Relaxed structures from a DFT study of Ni on Ti's site in TiO2 (P42/mnm)

They can include metastable forms and reference structures, such as a clean host or a free molecule. Learned potentials proposed many of the starting structures, and made any amorphous part.

A periodic cell (NiO128Ti63), relaxed in r2SCAN:
192
Lattice="-9.1927 -9.1927 0 9.1927 -9.1927 0 0 -9.1927 11.8124" pbc="T T T"
O -1.398 -15.179 0.002
Ti -4.594 -13.787 0.001
Ti 0.009 -13.781 0.002
O -3.194 -12.388 0.001
O 1.402 -12.387 0.001
O -5.986 -10.59 0.002
O -1.396 -10.588 0.002
O 3.198 -10.59 0.002
Ni -9.192 -9.191 0.001
Ti -4.59 -9.187 0.001
Ti 0.002 -9.191 0.001
Ti 4.595 -9.195 0.001
O -7.842 -7.844 0.001
O -3.194 -7.792 0.001
O 1.4 -7.794 0.002
O 5.989 -7.792 0.001
O -6.019 -6.02 0.002
O -1.397 -5.995 0.002
O 3.198 -5.994 0.002
Ti -4.591 -4.592 0.001
Ti -0.002 -4.598 0.002
O -3.171 -3.171 0
O 1.403 -3.202 0.002
O -1.347 -1.346 0.001
O -0.878 -17.503 1.424
O -8.31 -10.071 1.423
Ti -2.286 -16.097 1.462
Ti 2.278 -16.108 1.482
O -3.692 -14.69 1.477
O 0.902 -14.686 1.476
O -5.497 -12.885 1.477
O -0.896 -12.886 1.479
O 3.699 -12.889 1.473
Ti -6.905 -11.477 1.462
Ti -2.296 -11.49 1.478
Ti 2.299 -11.486 1.48
Ti 6.921 -11.465 1.479
O -3.693 -10.09 1.479
O 0.902 -10.09 1.481
O 5.498 -10.091 1.477
O -5.494 -8.292 1.476
O -0.897 -8.292 1.481
O 3.697 -8.293 1.479
Ti -2.295 -6.896 1.481
Ti 2.3 -6.893 1.478
O -3.695 -5.493 1.473
O 0.901 -5.496 1.479
O -0.897 -3.696 1.476
Ti 0.003 -18.382 2.913
O -3.18 -16.998 2.944
O -1.384 -15.203 2.943
O 3.196 -15.191 2.942
Ti -4.595 -13.787 2.946
O -7.805 -12.372 2.944
O 6 -12.384 2.942
O -6.009 -10.577 2.945
O 1.399 -16.988 2.96
Ti 0.005 -13.789 2.952
Ti 4.6 -13.786 2.954
O -3.195 -12.388 2.954
O 1.401 -12.389 2.956
O -1.396 -10.589 2.956
O 3.2 -10.59 2.956
O 7.799 -10.586 2.959
Ti -4.596 -9.19 2.953
Ti 0.002 -9.191 2.963
Ti 4.6 -9.192 2.953
O -3.196 -7.792 2.956
O 1.4 -7.794 2.956
O -1.397 -5.993 2.955
O 3.199 -5.994 2.955
Ti -0.001 -4.593 2.952
O 0.901 -19.281 4.412
O -0.896 -17.486 4.411
O 3.7 -17.481 4.431
Ti -2.292 -16.09 4.425
Ti 2.307 -16.079 4.43
O -3.692 -14.69 4.426
O 0.906 -14.685 4.431
O 5.498 -14.686 4.431
O -5.497 -12.885 4.426
O -0.9 -12.891 4.429
O 3.699 -12.888 4.431
O 8.29 -12.89 4.431
Ti -6.897 -11.484 4.425
Ti -2.294 -11.488 4.431
Ti 2.298 -11.487 4.435
Ti 6.888 -11.497 4.429
O -3.698 -10.094 4.429
O 0.902 -10.09 4.44
O 5.496 -10.094 4.431
O -0.897 -8.292 4.439
O 3.702 -8.289 4.429
Ti -2.294 -6.894 4.435
Ti 2.297 -6.895 4.432
O 0.904 -5.492 4.429
O -1.398 -19.784 5.903
O 3.198 -19.78 5.904
Ti -4.594 -18.384 5.907
Ti 0.002 -18.385 5.888
O -3.194 -16.987 5.903
O 1.401 -16.985 5.903
O -5.992 -15.184 5.905
O -1.394 -15.188 5.904
O 3.201 -15.185 5.909
Ti -9.191 -13.788 5.907
Ti -4.594 -13.787 5.901
Ti 0.002 -13.787 5.908
Ti 4.598 -13.788 5.913
O -7.794 -12.387 5.903
O -3.197 -12.391 5.905
O 1.399 -12.387 5.911
O 5.996 -12.39 5.909
O -1.397 -10.59 5.911
O 3.198 -10.588 5.912
Ti -4.594 -9.191 5.907
Ti 0.002 -9.191 5.926
O -3.194 -7.795 5.909
O 1.401 -7.792 5.913
O -1.394 -5.995 5.911
O -0.9 -22.083 7.386
Ti -2.294 -20.68 7.385
Ti 2.298 -20.681 7.38
O -3.697 -19.286 7.386
O 0.901 -19.284 7.375
O -5.492 -17.481 7.384
O -0.897 -17.485 7.375
O 3.701 -17.482 7.385
Ti -6.884 -16.077 7.387
Ti -2.294 -16.088 7.38
Ti 2.298 -16.088 7.385
Ti 6.901 -16.091 7.389
O -8.287 -14.684 7.384
O -3.695 -14.688 7.383
O 0.905 -14.684 7.385
O 5.5 -14.69 7.389
O -5.494 -12.889 7.383
O -0.901 -12.89 7.383
O 3.696 -12.885 7.389
Ti -2.303 -11.496 7.386
Ti 2.295 -11.486 7.391
O -3.697 -10.094 7.383
O 0.9 -10.089 7.404
O -0.897 -8.294 7.403
Ti 0.004 -22.982 8.862
O -3.195 -21.581 8.86
O 1.401 -21.582 8.859
O -1.396 -19.781 8.86
O 3.2 -19.783 8.859
Ti -4.596 -18.381 8.862
Ti 0.002 -18.384 8.852
Ti 4.601 -18.384 8.862
O -7.795 -16.988 8.856
O -3.196 -16.984 8.859
O 1.4 -16.986 8.859
O 6.013 -16.997 8.868
O -5.997 -15.191 8.872
O -1.397 -15.186 8.859
O 3.199 -15.187 8.861
O 7.808 -15.203 8.87
Ti -4.595 -13.788 8.86
Ti 0 -13.786 8.862
Ti 4.599 -13.788 8.869
O -3.192 -12.384 8.87
O 1.387 -12.373 8.872
O -1.395 -10.587 8.854
O 3.183 -10.577 8.871
Ti 0.005 -9.189 8.901
O 0.902 -23.879 10.338
O -0.896 -22.079 10.336
O 3.7 -22.082 10.342
Ti -2.296 -20.682 10.338
Ti 2.299 -20.678 10.333
O -3.693 -19.282 10.336
O 0.902 -19.283 10.334
O 5.496 -19.283 10.338
O -5.493 -17.485 10.338
O -0.897 -17.484 10.334
O 3.697 -17.485 10.336
Ti -6.917 -16.109 10.341
Ti -2.294 -16.088 10.335
Ti 2.3 -16.085 10.338
O -3.695 -14.685 10.342
O 0.9 -14.689 10.336
O 5.5 -14.69 10.338
O -0.898 -12.889 10.338
O 3.696 -12.885 10.338
Ti -2.271 -11.464 10.334
O 8.314 -17.504 10.391
Ti 6.91 -16.098 10.356
Ti 2.29 -11.477 10.353
O 0.882 -10.072 10.392

A periodic cell (NiO128Ti63, charge -1, atomic moments summing to 1 μB), relaxed in r2SCAN:
192
Lattice="-9.1927 -9.1927 0 9.1927 -9.1927 0 0 -9.1927 11.8124" pbc="T T T"
O -1.397 -15.183 0.001
Ti 0.004 -13.783 0
O -3.197 -12.389 0
O 1.395 -12.387 0
O -5.99 -10.59 -0.001
O -1.398 -10.591 0
O 3.195 -10.588 0
Ti -4.594 -9.189 -0.001
Ti 0 -9.193 0
Ti 4.594 -9.197 0
O -7.766 -7.766 -0.001
O -3.195 -7.798 0
O 1.398 -7.795 0
O 5.99 -7.796 0.001
O -5.987 -5.987 0
O -1.395 -5.999 0
O 3.197 -5.997 0
Ti -4.596 -4.597 0
Ti -0.004 -4.603 0
Ti 4.597 -4.597 0
O -3.205 -3.206 0
O 1.397 -3.203 -0.001
O -1.427 -1.427 0
Ni 0 0 0
O -0.889 -17.496 1.44
Ti 6.915 -11.475 1.45
O -8.302 -10.083 1.44
Ti -2.277 -16.108 1.463
Ti 2.278 -16.106 1.452
O -3.693 -14.693 1.474
O 0.902 -14.681 1.477
O -5.499 -12.887 1.474
O -0.9 -12.887 1.477
O 3.693 -12.886 1.478
Ti -6.912 -11.476 1.465
Ti -2.299 -11.491 1.48
Ti 2.298 -11.49 1.481
O -3.695 -10.093 1.477
O 0.899 -10.092 1.48
O 5.489 -10.096 1.477
O -5.489 -8.291 1.476
O -0.899 -8.294 1.48
O 3.695 -8.293 1.477
Ti -2.299 -6.896 1.479
Ti 2.3 -6.895 1.48
O -3.693 -5.5 1.478
O 0.901 -5.499 1.477
O -0.901 -3.705 1.476
Ti 0.001 -18.389 2.879
O -3.19 -16.996 2.942
O 1.399 -16.987 2.949
O -1.389 -15.196 2.942
Ti -4.594 -13.791 2.943
O -7.803 -12.383 2.944
O -6.002 -10.584 2.943
O 7.795 -10.591 2.949
O 3.202 -15.184 2.957
Ti 0.002 -13.79 2.951
Ti 4.596 -13.789 2.954
O -3.196 -12.389 2.954
O 1.396 -12.387 2.957
O 5.991 -12.395 2.957
O -1.397 -10.59 2.956
O 3.195 -10.589 2.957
Ti -4.598 -9.191 2.95
Ti 0 -9.193 2.968
Ti 4.598 -9.196 2.951
O -3.195 -7.797 2.957
O 1.397 -7.796 2.956
O -1.395 -5.998 2.956
O 3.197 -5.997 2.954
Ti -0.002 -4.597 2.951
O 0.901 -19.286 4.408
O -0.9 -17.485 4.408
O 3.699 -17.486 4.429
Ti -2.288 -16.096 4.418
Ti 2.305 -16.081 4.41
O -3.694 -14.691 4.424
O 0.901 -14.686 4.429
O 5.498 -14.691 4.435
O -5.498 -12.888 4.424
O -0.901 -12.891 4.429
O 3.694 -12.888 4.435
O 8.293 -12.892 4.429
Ti -6.901 -11.484 4.422
Ti -2.296 -11.488 4.439
Ti 2.295 -11.488 4.436
Ti 6.887 -11.498 4.408
O -3.698 -10.093 4.429
O 0.897 -10.09 4.444
O 5.493 -10.094 4.429
O -0.897 -8.295 4.443
O 3.698 -8.293 4.429
Ti -2.295 -6.897 4.435
Ti 2.296 -6.898 4.439
O 0.9 -5.495 4.429
O -1.399 -19.786 5.899
Ti 0 -18.386 5.864
O -3.195 -16.99 5.899
O 1.4 -16.986 5.9
O -5.995 -15.188 5.907
O -1.395 -15.19 5.899
O 3.198 -15.188 5.905
Ti -4.596 -13.789 5.898
Ti 0 -13.789 5.906
Ti 4.596 -13.789 5.914
O -7.797 -12.389 5.9
O -3.198 -12.39 5.907
O 1.395 -12.388 5.913
O 5.996 -12.391 5.905
O -5.996 -10.589 5.9
O -1.399 -10.592 5.913
O 3.196 -10.589 5.914
Ti -4.596 -9.193 5.906
Ti 0 -9.192 5.949
Ti 4.596 -9.193 5.906
O -3.196 -7.797 5.912
O 1.399 -7.793 5.913
O -1.395 -5.997 5.913
Ti 0 -4.597 5.906
O -0.9 -22.083 7.383
Ti -2.296 -20.681 7.374
Ti 2.296 -20.681 7.377
O -3.698 -19.286 7.383
O 0.898 -19.284 7.369
O -5.493 -17.485 7.383
O -0.897 -17.489 7.369
O 3.698 -17.485 7.383
Ti -6.887 -16.08 7.403
Ti -2.295 -16.09 7.376
Ti 2.296 -16.09 7.374
Ti 6.902 -16.095 7.39
O -8.292 -14.686 7.384
O -3.694 -14.691 7.377
O 0.901 -14.688 7.383
O 5.498 -14.691 7.388
O -5.498 -12.888 7.377
O -0.901 -12.892 7.383
O 3.694 -12.887 7.388
Ti -2.304 -11.497 7.403
Ti 2.289 -11.482 7.393
O -3.699 -10.093 7.384
O 0.9 -10.093 7.405
O -0.901 -8.292 7.405
Ti 0 -18.386 8.845
Ti 0.003 -22.981 8.861
O -3.197 -21.582 8.858
O 1.396 -21.58 8.856
O -1.397 -19.783 8.856
O 3.195 -19.781 8.855
Ti -4.598 -18.383 8.862
Ti 4.598 -18.387 8.862
O -7.795 -16.987 8.863
O -3.195 -16.99 8.855
O 1.397 -16.989 8.856
O 6.003 -16.995 8.869
O -5.991 -15.183 8.856
O -1.395 -15.191 8.855
O 3.197 -15.189 8.858
O 7.803 -15.195 8.869
Ti -4.596 -13.79 8.858
Ti -0.002 -13.789 8.861
Ti 4.595 -13.788 8.869
O -3.202 -12.394 8.856
O 1.389 -12.383 8.869
O -1.399 -10.591 8.863
O 3.19 -10.582 8.87
Ti 0 -9.19 8.934
O 0.902 -23.873 10.336
O -0.9 -22.08 10.335
O 3.694 -22.079 10.335
Ti -2.299 -20.683 10.332
Ti 2.299 -20.682 10.333
O -3.695 -19.286 10.335
O 0.9 -19.285 10.332
O 5.489 -19.287 10.336
O -5.489 -17.483 10.336
O -0.899 -17.486 10.332
O 3.695 -17.485 10.336
Ti -2.298 -16.089 10.332
Ti 2.299 -16.088 10.332
Ti 6.913 -16.102 10.347
O -3.693 -14.692 10.335
O 0.9 -14.692 10.335
O 5.499 -14.692 10.338
O -0.902 -12.898 10.336
O 3.693 -12.886 10.338
Ti 2.278 -11.473 10.349
O 8.303 -17.495 10.373
Ti -6.915 -16.103 10.363
Ti -2.278 -11.473 10.36
O 0.889 -10.083 10.372

A periodic cell (NiO52Ti25), relaxed in HSE06:
78
Lattice="9.1927 0 -2.9531 0 4.5963 -8.8593 4.5963 9.1927 0" pbc="T T T"
O 8.328 5.472 -10.382
Ti 6.918 6.895 -10.342
O 10.092 8.314 -10.335
O 8.314 10.101 -10.331
Ti 11.528 11.533 -10.314
O 10.094 12.904 -10.331
Ni 0.007 4.601 -8.854
Ti 4.61 4.608 -8.85
Ti 9.193 4.602 -8.885
O 1.35 5.947 -8.855
O 6.023 5.991 -8.86
O 3.159 7.754 -8.856
O 7.805 7.783 -8.861
Ti 9.199 9.208 -8.851
O 6.003 10.59 -8.854
O 10.616 10.614 -8.854
O 7.79 12.381 -8.852
O 10.594 6.002 -8.849
Ti 4.589 9.182 -8.846
O 12.398 12.392 -8.845
O 0.872 3.728 -7.428
O 5.494 3.702 -7.369
O 3.709 5.49 -7.377
O 8.307 5.495 -7.385
Ti 2.284 6.876 -7.365
Ti 6.906 6.898 -7.378
Ti 11.489 6.892 -7.368
O 5.487 8.293 -7.379
O 10.095 8.309 -7.378
O 3.707 10.085 -7.377
O 8.306 10.093 -7.379
O 12.896 10.081 -7.365
Ti 6.877 11.504 -7.391
Ti 11.486 11.478 -7.355
O 3.18 3.203 -5.91
O 7.811 3.186 -5.89
Ti 4.606 4.599 -5.892
Ti 9.195 4.6 -5.908
O 6.008 6.005 -5.897
O 10.612 6.019 -5.892
O 3.188 7.781 -5.909
O 7.789 7.792 -5.9
Ti 4.593 9.191 -5.888
Ti 9.192 9.196 -5.898
O 5.989 10.613 -5.907
O 10.617 10.594 -5.888
Ti 2.3 2.319 -4.432
Ti 6.926 2.3 -4.396
O 0.902 3.716 -4.433
O 5.492 3.705 -4.419
O 10.092 3.717 -4.423
O 3.704 5.488 -4.42
O 8.312 5.504 -4.421
Ti 6.892 6.895 -4.416
Ti 11.527 6.928 -4.425
O 5.49 8.303 -4.414
O 10.09 8.308 -4.421
O 8.304 10.094 -4.428
O 12.927 10.071 -4.371
O 1.398 1.404 -2.955
O 6.009 1.415 -2.947
O 3.184 3.185 -2.943
O 7.794 3.205 -2.945
Ti 4.598 4.586 -2.938
Ti 9.23 4.636 -2.944
O 5.993 6.015 -2.936
O 10.636 6.042 -2.944
O 3.203 7.795 -2.949
O 7.775 7.805 -2.938
O 12.449 7.852 -2.947
Ti 4.611 9.202 -2.914
Ti 9.188 9.196 -2.947
O 3.706 0.892 -1.467
Ti 2.27 2.276 -1.471
O 5.487 3.697 -1.465
O 3.705 5.487 -1.463
Ti 6.886 6.909 -1.457
O 5.472 8.326 -1.419

A periodic cell (NiO52Ti25, charge -1, net moment 1 μB), relaxed in HSE06:
78
Lattice="9.1927 0 -2.9531 0 4.5963 -8.8593 4.5963 9.1927 0" pbc="T T T"
O 8.311 5.478 -10.365
Ti 6.916 6.874 -10.356
Ti 11.516 11.497 -10.36
O 10.086 8.304 -10.333
O 8.297 10.084 -10.335
O 10.081 12.892 -10.335
Ni 0.002 4.596 -8.859
Ti 4.611 4.597 -8.858
Ti 9.196 4.586 -8.934
O 6.015 5.993 -8.866
O 10.602 6.001 -8.864
O 1.459 6.053 -8.857
O 3.211 7.806 -8.858
O 7.793 7.772 -8.867
Ti 9.206 9.213 -8.869
O 6.004 10.602 -8.857
O 7.791 12.388 -8.857
O 12.385 12.38 -8.865
Ti 4.6 9.167 -8.844
O 10.591 10.588 -8.841
O 0.884 3.709 -7.41
O 5.495 3.702 -7.381
O 3.716 5.494 -7.382
O 8.296 5.487 -7.392
Ti 2.283 6.884 -7.397
Ti 6.922 6.892 -7.389
O 5.497 8.299 -7.38
O 10.084 8.296 -7.38
O 3.708 10.081 -7.375
O 8.297 10.081 -7.38
O 12.9 10.089 -7.373
Ti 6.883 11.494 -7.387
Ti 11.5 11.473 -7.385
O 3.186 3.199 -5.911
O 7.793 3.178 -5.902
Ti 4.605 4.601 -5.903
Ti 9.207 4.611 -5.937
O 6.003 6.003 -5.903
O 10.591 5.992 -5.923
O 3.203 7.797 -5.888
O 7.79 7.786 -5.908
Ti 4.585 9.18 -5.875
Ti 9.192 9.188 -5.908
O 6 10.611 -5.909
O 10.607 10.589 -5.9
Ti 2.296 2.315 -4.428
Ti 6.913 2.294 -4.425
O 0.892 3.7 -4.44
O 5.496 3.707 -4.431
O 10.086 3.707 -4.437
O 3.709 5.492 -4.432
O 8.296 5.489 -4.432
Ti 2.303 6.893 -4.429
Ti 6.872 6.898 -4.424
Ti 11.511 6.901 -4.415
O 5.498 8.302 -4.419
O 10.077 8.295 -4.43
O 8.299 10.087 -4.431
O 12.91 10.079 -4.401
O 6.002 1.401 -2.954
O 3.202 3.201 -2.97
O 7.79 3.187 -2.955
Ti 9.193 4.618 -2.968
O 10.582 5.982 -2.953
O 12.334 7.735 -2.954
Ti 9.18 9.19 -2.953
O 1.408 1.408 -2.947
Ti 4.589 4.574 -2.94
O 6 6.016 -2.945
O 3.192 7.787 -2.948
O 7.779 7.795 -2.945
Ti 4.602 9.199 -2.876
O 3.712 0.897 -1.477
Ti 2.277 2.292 -1.453
O 5.496 3.704 -1.477
O 3.707 5.485 -1.478
Ti 6.879 6.908 -1.456
O 5.482 8.311 -1.446

A periodic cell (NiO52Ti25, charge -2, net moment 2 μB), relaxed in HSE06:
78
Lattice="9.1927 0 -2.9531 0 4.5963 -8.8593 4.5963 9.1927 0" pbc="T T T"
Ti 11.519 11.496 -10.364
Ti 6.94 6.846 -10.338
O 10.083 8.292 -10.331
O 8.307 10.072 -10.34
O 10.087 12.898 -10.329
O 8.259 5.529 -10.236
Ni 0.002 4.596 -8.859
Ti 4.599 4.602 -8.854
Ti 9.196 4.59 -8.92
O 1.452 6.044 -8.858
O 10.603 6.004 -8.859
O 3.21 7.807 -8.857
Ti 9.191 9.22 -8.866
O 6.002 10.612 -8.857
O 10.584 10.593 -8.852
O 7.78 12.39 -8.859
O 12.378 12.384 -8.865
O 5.979 6.011 -8.843
O 7.777 7.803 -8.846
Ti 4.611 9.171 -8.85
O 5.485 3.708 -7.39
O 3.699 5.487 -7.377
O 8.294 5.499 -7.367
Ti 2.279 6.884 -7.399
Ti 6.915 6.893 -7.389
O 5.492 8.306 -7.382
O 10.089 8.294 -7.379
O 3.709 10.094 -7.378
O 8.305 10.075 -7.378
O 12.892 10.097 -7.4
Ti 6.856 11.523 -7.37
Ti 11.495 11.476 -7.394
O 0.936 3.66 -7.281
O 3.215 3.182 -5.889
O 7.774 3.206 -5.926
Ti 4.607 4.589 -5.892
Ti 9.203 4.608 -5.937
O 6.003 6.001 -5.905
O 10.593 5.994 -5.918
O 3.2 7.795 -5.893
O 7.79 7.787 -5.906
Ti 4.587 9.183 -5.875
Ti 9.19 9.2 -5.919
O 6.019 10.583 -5.885
O 10.578 10.607 -5.923
O 12.858 10.128 -4.531
Ti 2.301 2.311 -4.419
Ti 6.94 2.264 -4.441
O 0.901 3.693 -4.412
O 5.488 3.714 -4.434
O 10.084 3.695 -4.433
O 3.704 5.495 -4.433
O 8.301 5.482 -4.43
Ti 2.303 6.894 -4.429
Ti 6.879 6.897 -4.424
Ti 11.514 6.901 -4.412
O 5.499 8.29 -4.444
O 10.094 8.302 -4.435
O 8.308 10.081 -4.421
O 6.014 1.398 -2.953
O 3.209 3.196 -2.96
O 7.792 3.177 -2.955
Ti 9.182 4.613 -2.961
O 6.016 5.985 -2.966
O 10.584 5.982 -2.955
O 12.341 7.744 -2.954
O 3.191 7.784 -2.953
O 7.815 7.778 -2.969
Ti 9.192 9.185 -2.957
O 1.415 1.405 -2.947
Ti 4.604 4.568 -2.943
Ti 4.602 9.196 -2.889
O 5.535 8.259 -1.576
O 3.706 0.89 -1.483
O 5.485 3.717 -1.471
O 3.71 5.497 -1.481
Ti 6.854 6.935 -1.474
Ti 2.274 2.293 -1.448

A periodic cell (NiO52Ti25, charge -4, net moment 4 μB), relaxed in HSE06:
78
Lattice="9.1927 0 -2.9531 0 4.5963 -8.8593 4.5963 9.1927 0" pbc="T T T"
Ni 9.199 4.607 -11.803
Ti 6.931 6.861 -10.35
Ti 11.516 11.494 -10.362
O 10.09 8.299 -10.319
O 8.316 10.081 -10.335
O 10.087 12.904 -10.318
O 8.257 5.533 -10.232
Ti 9.194 4.594 -8.936
O 1.448 6.038 -8.857
Ti 9.196 9.211 -8.866
O 6.009 10.606 -8.853
O 7.792 12.382 -8.851
O 12.378 12.394 -8.85
Ti 4.625 4.621 -8.848
O 5.983 6.017 -8.827
O 10.604 5.996 -8.84
O 3.209 7.815 -8.842
O 7.778 7.815 -8.841
Ti 4.621 9.179 -8.834
O 10.586 10.605 -8.836
O 5.486 3.714 -7.379
O 3.698 5.491 -7.369
O 8.301 5.507 -7.363
Ti 2.269 6.869 -7.397
Ti 6.94 6.903 -7.372
Ti 11.487 6.893 -7.378
O 5.497 8.312 -7.377
O 10.095 8.299 -7.372
O 3.711 10.094 -7.364
O 8.308 10.079 -7.371
O 12.898 10.098 -7.387
Ti 6.869 11.525 -7.366
Ti 11.509 11.49 -7.393
O 0.93 3.66 -7.288
O 3.222 3.185 -5.888
O 7.771 3.221 -5.911
Ti 4.591 4.576 -5.887
Ti 9.223 4.618 -5.933
O 6.008 6.003 -5.904
O 10.594 6.003 -5.899
O 3.205 7.798 -5.888
O 7.787 7.794 -5.89
Ti 4.576 9.17 -5.862
Ti 9.206 9.22 -5.91
O 6.033 10.574 -5.886
O 10.576 10.614 -5.908
O 12.87 10.134 -4.506
Ti 2.271 2.289 -4.41
Ti 6.942 2.292 -4.441
O 0.899 3.693 -4.408
O 5.49 3.72 -4.427
O 10.09 3.701 -4.429
O 3.705 5.501 -4.422
O 8.305 5.486 -4.42
Ti 6.857 6.889 -4.423
Ti 11.536 6.938 -4.407
O 5.498 8.289 -4.431
O 10.1 8.313 -4.424
O 8.312 10.088 -4.414
O 3.214 3.195 -2.963
Ti 9.187 4.633 -2.961
O 6.027 5.978 -2.954
O 10.595 5.988 -2.956
O 3.198 7.798 -2.958
O 7.814 7.781 -2.966
O 1.421 1.4 -2.945
O 6.012 1.408 -2.946
O 7.784 3.199 -2.941
Ti 4.587 4.575 -2.933
O 12.352 7.763 -2.937
Ti 4.593 9.206 -2.863
Ti 9.185 9.191 -2.949
O 5.536 8.261 -1.559
O 3.711 0.899 -1.473
O 5.482 3.712 -1.46
O 3.715 5.504 -1.476
Ti 6.867 6.954 -1.462
Ti 2.288 2.309 -1.433

A periodic cell (NiO52Ti25, charge -4, net moment 2 μB), relaxed in HSE06:
78
Lattice="9.1927 0 -2.9531 0 4.5963 -8.8593 4.5963 9.1927 0" pbc="T T T"
Ti 6.945 6.85 -10.352
Ti 11.518 11.503 -10.351
O 10.085 8.322 -10.323
O 8.312 10.102 -10.329
O 10.067 12.926 -10.327
O 8.244 5.511 -10.236
Ti 4.604 4.623 -8.873
Ti 9.191 4.584 -8.904
O 7.779 7.803 -8.853
Ti 9.202 9.241 -8.87
O 6.002 10.608 -8.867
O 7.776 12.392 -8.852
O 1.43 6.038 -8.791
O 5.98 6.016 -8.841
O 10.591 6.001 -8.844
O 3.215 7.813 -8.793
Ti 4.582 9.15 -8.837
O 10.58 10.593 -8.798
O 12.395 12.397 -8.784
O 5.486 3.707 -7.38
O 3.705 5.491 -7.363
O 8.291 5.51 -7.37
Ti 2.264 6.863 -7.416
Ti 6.936 6.9 -7.387
O 5.515 8.291 -7.379
O 10.084 8.296 -7.376
O 3.757 10.057 -7.372
O 8.296 10.076 -7.377
O 12.897 10.084 -7.397
Ti 6.851 11.52 -7.368
Ti 11.507 11.498 -7.393
O 0.914 3.648 -7.281
O 3.216 3.187 -5.915
O 7.771 3.213 -5.907
Ti 4.6 4.582 -5.907
Ti 9.22 4.616 -5.917
O 6.003 6 -5.906
O 10.591 5.992 -5.938
O 3.202 7.797 -5.875
O 7.791 7.79 -5.905
Ti 4.571 9.171 -5.896
Ti 9.194 9.206 -5.904
O 6.023 10.576 -5.902
O 10.579 10.602 -5.897
O 12.88 10.141 -4.532
Ti 2.288 2.289 -4.422
Ti 6.943 2.266 -4.442
O 0.898 3.705 -4.415
O 5.496 3.712 -4.437
O 10.039 3.729 -4.438
O 3.708 5.491 -4.434
O 8.28 5.494 -4.432
Ti 2.301 6.896 -4.432
Ti 6.859 6.887 -4.426
Ti 11.525 6.923 -4.396
O 5.504 8.277 -4.44
O 10.087 8.297 -4.449
O 8.308 10.082 -4.433
O 1.401 1.393 -3.023
O 6.018 1.396 -2.958
O 3.21 3.194 -3.008
Ti 9.21 4.633 -2.972
O 6.014 5.983 -2.957
O 10.576 5.975 -3.022
O 3.2 7.784 -2.97
O 7.814 7.773 -2.97
O 12.367 7.751 -3.03
O 7.791 3.182 -2.944
Ti 4.595 4.551 -2.941
Ti 4.606 9.202 -2.906
Ti 9.187 9.166 -2.935
O 5.552 8.277 -1.577
O 3.723 0.867 -1.483
Ti 2.278 2.29 -1.462
O 5.481 3.69 -1.481
O 3.709 5.464 -1.489
Ti 6.851 6.936 -1.457
Ni 0.003 0 -0.001

A periodic cell (NiO52Ti25, charge -2, net moment 2 μB), relaxed in DD-RSH-CAM:
78
Lattice="9.1927 0 -2.9531 0 4.5963 -8.8593 4.5963 9.1927 0" pbc="T T T"
Ti 11.518 11.495 -10.363
Ti 6.944 6.843 -10.341
O 10.085 8.296 -10.329
O 8.309 10.067 -10.339
O 10.08 12.898 -10.326
O 8.261 5.527 -10.23
Ni 0.002 4.596 -8.859
Ti 4.598 4.605 -8.854
Ti 9.196 4.589 -8.918
O 10.608 6.008 -8.856
O 1.463 6.053 -8.858
O 3.21 7.808 -8.857
Ti 4.608 9.176 -8.854
Ti 9.19 9.216 -8.866
O 6.002 10.615 -8.856
O 10.588 10.594 -8.85
O 7.778 12.39 -8.858
O 12.372 12.378 -8.863
O 5.983 6.018 -8.844
O 7.77 7.797 -8.844
O 5.481 3.712 -7.391
O 3.705 5.487 -7.376
O 8.3 5.492 -7.368
Ti 2.28 6.884 -7.397
Ti 6.915 6.893 -7.386
O 5.49 8.311 -7.384
O 10.086 8.297 -7.379
O 3.708 10.088 -7.377
O 8.309 10.07 -7.379
O 12.899 10.091 -7.4
Ti 6.853 11.527 -7.372
Ti 11.497 11.479 -7.393
O 0.934 3.661 -7.275
O 3.213 3.176 -5.889
O 7.767 3.204 -5.925
Ti 4.605 4.59 -5.892
Ti 9.202 4.606 -5.931
O 6.005 6.004 -5.905
O 10.595 5.996 -5.917
O 3.199 7.793 -5.895
O 7.788 7.784 -5.906
Ti 4.589 9.185 -5.881
Ti 9.192 9.199 -5.92
O 6.027 10.584 -5.887
O 10.58 10.612 -5.923
O 12.859 10.127 -4.537
Ti 2.299 2.309 -4.42
Ti 6.942 2.26 -4.44
O 0.894 3.698 -4.412
O 5.484 3.719 -4.433
O 10.085 3.701 -4.434
O 3.707 5.492 -4.433
O 8.304 5.478 -4.428
Ti 2.303 6.894 -4.429
Ti 6.88 6.897 -4.428
Ti 11.513 6.901 -4.414
O 5.493 8.297 -4.443
O 10.087 8.302 -4.436
O 8.312 10.078 -4.421
O 6.016 1.398 -2.953
O 3.205 3.195 -2.961
O 7.791 3.173 -2.956
Ti 9.184 4.609 -2.957
O 6.023 5.991 -2.967
O 10.583 5.981 -2.955
O 12.33 7.735 -2.954
O 3.185 7.78 -2.956
O 7.811 7.77 -2.968
Ti 9.194 9.182 -2.957
O 1.421 1.41 -2.949
Ti 4.605 4.571 -2.944
Ti 4.601 9.196 -2.891
O 5.533 8.261 -1.582
O 3.713 0.891 -1.485
O 5.483 3.722 -1.473
O 3.708 5.493 -1.483
Ti 6.85 6.939 -1.47
Ti 2.276 2.294 -1.449
